Relaxed structures: InGaZnO4

Biaxial strain was applied to InGaZnO4 in the (0001) plane. Positive strain is tensile. Indices refer to the conventional cell of the ordered crystal (R3m). The atoms and the rest of the lattice relaxed, so that the only stress is the imposed one.

InGaZnO4 (R3m), -2% biaxial strain in the (0001) plane, relaxed in PBEsol:
{"group": "R3m", "cell": {"a": 3.248, "c": 26.244}, "sites": [["Ga", "3a", 0, 0, 0.7872], ["In", "3a", 0, 0, 0.0031], ["O", "3a", 0, 0, 0.1206], ["O", "3a", 0, 0, 0.2946], ["O", "3a", 0, 0, 0.7117], ["O", "3a", 0, 0, 0.8629], ["Zn", "3a", 0, 0, 0.2199]]}

InGaZnO4 (R3m), +1% biaxial strain in the (0001) plane, relaxed in PBEsol:
{"group": "R3m", "cell": {"a": 3.348, "c": 25.5}, "sites": [["Ga", "3a", 0, 0, 0.2128], ["In", "3a", 0, 0, 0.9972], ["O", "3a", 0, 0, 0.1359], ["O", "3a", 0, 0, 0.289], ["O", "3a", 0, 0, 0.7047], ["O", "3a", 0, 0, 0.8785], ["Zn", "3a", 0, 0, 0.7819]]}

InGaZnO4 (R3m), +2% biaxial strain in the (0001) plane, relaxed in PBEsol:
{"group": "R3m", "cell": {"a": 3.381, "c": 25.246}, "sites": [["Ga", "3a", 0, 0, 0.7872], ["In", "3a", 0, 0, 0.0027], ["O", "3a", 0, 0, 0.1218], ["O", "3a", 0, 0, 0.2956], ["O", "3a", 0, 0, 0.7107], ["O", "3a", 0, 0, 0.8646], ["Zn", "3a", 0, 0, 0.2175]]}

InGaZnO4 (R3m), +2% biaxial strain in the (0001) plane, other dimensions held, relaxed in PBEsol:
{"group": "R3m", "cell": {"a": 3.381, "c": 25.751}, "sites": [["Ga", "3a", 0, 0, 0.7871], ["In", "3a", 0, 0, 0.003], ["O", "3a", 0, 0, 0.1215], ["O", "3a", 0, 0, 0.2955], ["O", "3a", 0, 0, 0.711], ["O", "3a", 0, 0, 0.8639], ["Zn", "3a", 0, 0, 0.2181]]}
